Relaxed structures: Ca3Mg4Ge4

In Ca3Mg4Ge4, one Ge atom in 12 (6-fold site) was replaced by Al, Zn or Sb. All runs used one cell of 33 atoms, in which the atoms and the lattice relaxed.

Ca3Mg4Ge4 (C2/m), relaxed in HSE06:
{"group": "C2/m", "cell": {"a": 8.616, "b": 14.992, "c": 4.503, "beta": 121.5}, "sites": [["Ca", "2a", 0, 0, 0], ["Ca", "4h", 0, 0.3864, 0.5], ["Ge", "4g", 0, 0.2173, 0], ["Ge", "4i", 0.1802, 0.5, 0.1804], ["Mg", "8j", 0.2017, 0.1718, 0.7017]]}

Al substituting for Ge (6-fold site) in Ca3Mg4Ge4 (C2/m), 1 in 12, relaxed in r2SCAN:
33
Lattice="4.4935 -7.3705 0 2.2468 -3.6852 7.4967 -8.9944 -7.375 0" pbc="T T T"
Ge -6.728 -9.755 0.014
Ge 2.227 -4.99 0.014
Ca -4.5 -11.143 1.738
Ca -0.004 -11.058 1.715
Ca 0 -3.603 1.738
Mg -2.224 -13.271 2.582
Mg -6.708 -8.866 2.59
Mg -2.26 -8.862 2.576
Mg 2.216 -8.845 2.582
Mg -2.241 -5.883 2.576
Mg 2.207 -5.88 2.59
Ge -4.47 -7.373 3.25
Ge -0.031 -7.372 3.25
Al 4.494 -7.37 3.213
Ge 2.228 -11.073 4.247
Ge -2.235 -11.043 4.247
Ge 2.247 -3.685 4.278
Mg -4.486 -12.548 4.924
Mg -0.007 -12.549 4.915
Mg -4.49 -9.579 4.913
Mg -0.001 -9.567 4.915
Mg 4.479 -9.568 4.924
Mg -0.01 -5.167 4.913
Ca -2.26 -14.765 5.772
Ca -2.25 -7.373 5.755
Ca 2.253 -7.35 5.772
Ge 0.007 -16.046 7.493
Ge -0.006 -13.434 7.494
Ca -2.243 -11.073 7.494
Ca 2.236 -11.043 7.494
Ge -0.001 -8.682 7.494
Ge -0.014 -6.07 7.493
Ca 2.247 -3.685 7.476

Al substituting for Ge (6-fold site) in Ca3Mg4Ge4 (C2/m), 1 in 12, relaxed in PBEsol:
33
Lattice="4.4691 -7.3366 0 2.2345 -3.6683 7.4576 -8.9439 -7.3401 0" pbc="T T T"
Ge -6.693 -9.706 0.013
Ge 2.218 -4.97 0.013
Ca -4.474 -11.081 1.737
Ca -0.003 -11.007 1.714
Ca -0.001 -3.596 1.737
Mg -2.208 -13.21 2.56
Mg -6.669 -8.824 2.569
Mg -2.245 -8.82 2.555
Mg 2.202 -8.804 2.56
Mg -2.23 -5.857 2.555
Mg 2.194 -5.853 2.569
Ge -4.445 -7.34 3.234
Ge -0.03 -7.337 3.234
Al 4.469 -7.337 3.2
Ge -2.224 -10.996 4.222
Ge 2.218 -11.018 4.222
Ge 2.235 -3.668 4.252
Mg -4.461 -12.486 4.908
Mg -0.004 -12.488 4.896
Mg -4.464 -9.536 4.895
Mg -0.001 -9.525 4.896
Mg 4.455 -9.527 4.908
Mg -0.01 -5.141 4.895
Ca -2.241 -14.694 5.735
Ca -2.237 -7.338 5.719
Ca 2.235 -7.319 5.735
Ca 2.235 -3.668 7.433
Ge 0.004 -15.976 7.456
Ge -0.004 -13.371 7.455
Ca -2.229 -11.02 7.453
Ca 2.223 -10.993 7.453
Ge -0.002 -8.642 7.455
Ge -0.01 -6.037 7.456

Al substituting for Ge (6-fold site) in Ca3Mg4Ge4 (C2/m), 1 in 12, relaxed in HSE06:
33
Lattice="4.5075 -7.3863 0 2.2537 -3.6931 7.5201 -9.0216 -7.3904 0" pbc="T T T"
Ge -6.748 -9.78 0.017
Ge 2.234 -4.997 0.017
Ca -0.003 -11.081 1.728
Ca -4.514 -11.159 1.751
Ca 0 -3.618 1.751
Mg -2.235 -13.301 2.584
Mg -6.733 -8.885 2.595
Mg -2.265 -8.88 2.58
Mg 2.228 -8.862 2.584
Mg -2.249 -5.897 2.58
Mg 2.219 -5.892 2.595
Al 4.507 -7.386 3.229
Ge -4.485 -7.39 3.259
Ge -0.029 -7.387 3.259
Ge -2.242 -11.067 4.257
Ge 2.235 -11.096 4.257
Ge 2.254 -3.693 4.294
Mg -4.5 -12.577 4.945
Mg -0.007 -12.576 4.93
Mg -4.505 -9.6 4.931
Mg 0 -9.587 4.93
Mg 4.493 -9.586 4.945
Mg -0.009 -5.177 4.931
Ca -2.266 -14.799 5.783
Ca -2.257 -7.388 5.764
Ca 2.259 -7.364 5.783
Ge 0.007 -16.075 7.517
Ge -0.006 -13.465 7.516
Ca -2.251 -11.096 7.516
Ca 2.244 -11.067 7.516
Ge -0.001 -8.698 7.516
Ge -0.013 -6.087 7.517
Ca 2.254 -3.693 7.504

Zn substituting for Ge (6-fold site) in Ca3Mg4Ge4 (C2/m), 1 in 12, relaxed in r2SCAN:
33
Lattice="4.4783 -7.3686 0 2.2391 -3.6843 7.4656 -8.9771 -7.3812 0" pbc="T T T"
Ge -2.254 -12.359 0.011
Ge -2.25 -9.745 0.002
Ca -4.5 -7.38 0.006
Ca 0.001 -7.37 0.006
Ge -2.249 -5.005 0.002
Ge -2.245 -2.391 0.011
Ca -4.51 -11.084 1.731
Ca -0.01 -11.059 1.724
Ca 0.011 -3.665 1.731
Mg -2.293 -13.284 2.585
Mg -2.252 -8.855 2.572
Mg -6.768 -8.835 2.582
Mg 2.273 -8.834 2.585
Mg -2.247 -5.894 2.572
Mg 2.269 -5.914 2.582
Ge -4.48 -7.385 3.236
Ge -0.019 -7.365 3.236
Zn 4.478 -7.369 3.217
Ge 2.221 -11.072 4.234
Ge -2.242 -11.046 4.234
Ge 2.239 -3.684 4.226
Mg -4.488 -12.584 4.853
Mg -0.014 -12.549 4.895
Mg -4.492 -9.593 4.903
Mg -0.007 -9.57 4.895
Mg 4.468 -9.534 4.853
Mg -0.007 -5.157 4.903
Ca -2.243 -14.754 5.741
Ca -2.249 -7.375 5.738
Ca 2.222 -7.364 5.741
Ge -4.507 -13.432 7.459
Ge 4.486 -8.687 7.459
Ca 2.239 -3.684 7.459

Zn substituting for Ge (6-fold site) in Ca3Mg4Ge4 (C2/m), 1 in 12, relaxed in PBEsol:
33
Lattice="4.4512 -7.3373 0 2.2256 -3.6686 7.4311 -8.9154 -7.3453 0" pbc="T T T"
Ge -2.241 -12.304 0.015
Ge -2.23 -9.697 0.001
Ca -4.467 -7.347 0.003
Ca 0.003 -7.335 0.003
Ge -2.234 -4.986 0.001
Ge -2.224 -2.378 0.015
Ca -4.476 -11.02 1.732
Ca -0.006 -11.01 1.724
Ca 0.012 -3.663 1.732
Mg -2.277 -13.224 2.565
Mg -6.727 -8.793 2.56
Mg -2.232 -8.813 2.553
Mg 2.264 -8.796 2.565
Mg -2.232 -5.869 2.553
Mg 2.263 -5.889 2.56
Ge -4.454 -7.352 3.221
Ge -0.01 -7.331 3.221
Zn 4.451 -7.337 3.214
Ge -2.227 -11 4.207
Ge 2.214 -11.02 4.207
Ge 2.226 -3.669 4.197
Mg -4.459 -12.525 4.841
Mg 4.446 -9.494 4.841
Mg -0.009 -12.49 4.877
Mg -4.461 -9.551 4.891
Mg -0.004 -9.53 4.877
Mg -0.003 -5.132 4.891
Ca -2.221 -14.682 5.711
Ca -2.232 -7.341 5.705
Ca 2.208 -7.338 5.711
Ge -4.476 -13.368 7.427
Ge 4.463 -8.652 7.427
Ca 2.226 -3.669 7.419

Zn substituting for Ge (6-fold site) in Ca3Mg4Ge4 (C2/m), 1 in 12, relaxed in HSE06:
33
Lattice="4.497 -7.3876 0 2.2485 -3.6938 7.489 -9.0219 -7.4046 0" pbc="T T T"
Ge -2.269 -12.392 0.012
Ge -2.264 -9.775 0.001
Ca -4.521 -7.405 0.005
Ca -0.004 -7.388 0.005
Ge -2.261 -5.017 0.001
Ge -2.256 -2.401 0.012
Ca -4.532 -11.117 1.744
Ca -0.014 -11.09 1.732
Ca 0.007 -3.675 1.744
Mg -2.298 -13.32 2.589
Mg -6.79 -8.864 2.585
Mg -2.263 -8.88 2.575
Mg 2.27 -8.859 2.589
Mg -2.262 -5.912 2.575
Mg 2.265 -5.928 2.585
Ge -4.501 -7.409 3.247
Ge -0.024 -7.383 3.247
Zn 4.497 -7.388 3.229
Ge -2.254 -11.075 4.243
Ge 2.227 -11.104 4.243
Ge 2.249 -3.694 4.235
Mg -4.509 -12.612 4.882
Mg -0.017 -12.583 4.913
Mg -4.514 -9.62 4.922
Mg -0.011 -9.596 4.913
Mg 4.481 -9.567 4.882
Mg -0.011 -5.172 4.922
Ca -2.262 -7.396 5.747
Ca -2.254 -14.797 5.757
Ca 2.226 -7.382 5.757
Ge -4.534 -13.473 7.485
Ge 4.506 -8.707 7.485
Ca 2.249 -3.694 7.472

Sb substituting for Ge (6-fold site) in Ca3Mg4Ge4 (C2/m), 1 in 12, relaxed in r2SCAN:
33
Lattice="4.5038 -7.4149 0 2.2519 -3.7075 7.4921 -9.0064 -7.4142 0" pbc="T T T"
Ge -6.749 -9.772 0.011
Ge -2.249 -9.773 0
Ge -2.254 -5.056 0
Ge 2.246 -5.057 0.011
Ca -4.463 -11.207 1.686
Ca 0.001 -11.122 1.654
Ca -0.04 -3.622 1.686
Mg -2.104 -13.321 2.543
Mg -6.597 -8.952 2.545
Mg 2.105 -8.923 2.543
Mg 2.094 -5.877 2.545
Mg -2.258 -8.909 2.553
Mg -2.244 -5.92 2.553
Ge -4.471 -7.408 3.297
Ge -0.032 -7.422 3.297
Sb 4.504 -7.415 3.257
Ge -2.243 -11.135 4.201
Ge 2.245 -11.109 4.201
Ge 2.252 -3.707 4.218
Mg 0.013 -12.598 4.937
Mg -4.478 -9.619 4.911
Mg -0.012 -9.646 4.937
Mg -0.025 -5.211 4.911
Mg -4.489 -12.509 5.022
Mg 4.491 -9.735 5.022
Ca -2.225 -14.826 5.837
Ca -2.251 -7.415 5.807
Ca 2.226 -7.418 5.837
Ca 2.252 -3.707 7.417
Ge 0.011 -16.216 7.48
Ca -2.219 -11.126 7.485
Ca 2.22 -11.118 7.485
Ge -0.01 -6.028 7.48

Sb substituting for Ge (6-fold site) in Ca3Mg4Ge4 (C2/m), 1 in 12, relaxed in PBEsol:
33
Lattice="4.4896 -7.3585 0 2.2448 -3.6792 7.4555 -8.979 -7.3583 0" pbc="T T T"
Ge -6.729 -9.709 0.011
Ge -2.245 -9.713 0
Ge -2.245 -5.003 0
Ge 2.239 -5.008 0.011
Ca -4.451 -11.128 1.693
Ca 0 -11.038 1.661
Ca -0.038 -3.588 1.693
Mg -2.098 -13.22 2.529
Mg -6.574 -8.883 2.533
Mg 2.098 -8.855 2.529
Mg -2.255 -8.847 2.538
Mg -2.235 -5.87 2.538
Mg 2.085 -5.834 2.533
Sb 4.49 -7.358 3.225
Ge -0.039 -7.369 3.271
Ge -4.45 -7.348 3.271
Ge -2.236 -11.052 4.194
Ge 2.237 -11.023 4.194
Ge 2.245 -3.679 4.21
Mg 0.013 -12.505 4.917
Mg -0.012 -9.571 4.917
Mg -4.464 -9.544 4.887
Mg -0.025 -5.173 4.887
Mg -4.476 -12.421 4.997
Mg 4.476 -9.655 4.997
Ca -2.222 -14.715 5.791
Ca -2.245 -7.358 5.764
Ca 2.222 -7.36 5.791
Ge 0.011 -16.082 7.441
Ge -0.011 -5.993 7.441
Ca 2.245 -3.679 7.381
Ca -2.213 -11.043 7.45
Ca 2.213 -11.032 7.45

Sb substituting for Ge (6-fold site) in Ca3Mg4Ge4 (C2/m), 1 in 12, relaxed in HSE06:
33
Lattice="4.5273 -7.4159 0 2.2636 -3.708 7.5105 -9.054 -7.4156 0" pbc="T T T"
Ge -6.785 -9.779 0.01
Ge -2.261 -9.782 0
Ge 2.259 -5.053 0.01
Ge -2.265 -5.049 0
Ca -4.488 -11.21 1.697
Ca 0 -11.124 1.665
Ca -0.039 -3.622 1.697
Mg -2.118 -13.323 2.548
Mg -6.633 -8.952 2.55
Mg 2.118 -8.925 2.548
Mg 2.106 -5.88 2.55
Mg -2.272 -8.914 2.558
Mg -2.255 -5.918 2.558
Ge -4.493 -7.407 3.3
Ge -0.033 -7.424 3.3
Sb 4.527 -7.416 3.263
Ge -2.256 -11.138 4.217
Ge 2.257 -11.109 4.217
Ge 2.264 -3.708 4.23
Mg -4.502 -9.617 4.924
Mg -0.024 -5.214 4.924
Mg 0.013 -12.602 4.951
Mg -4.514 -12.515 5.033
Mg 4.515 -9.733 5.033
Mg -0.013 -9.646 4.951
Ca -2.238 -14.827 5.843
Ca -2.263 -7.416 5.815
Ca 2.238 -7.421 5.843
Ca 2.264 -3.708 7.436
Ge 0.01 -16.212 7.498
Ca -2.232 -11.129 7.505
Ca 2.232 -11.119 7.505
Ge -0.009 -6.035 7.498
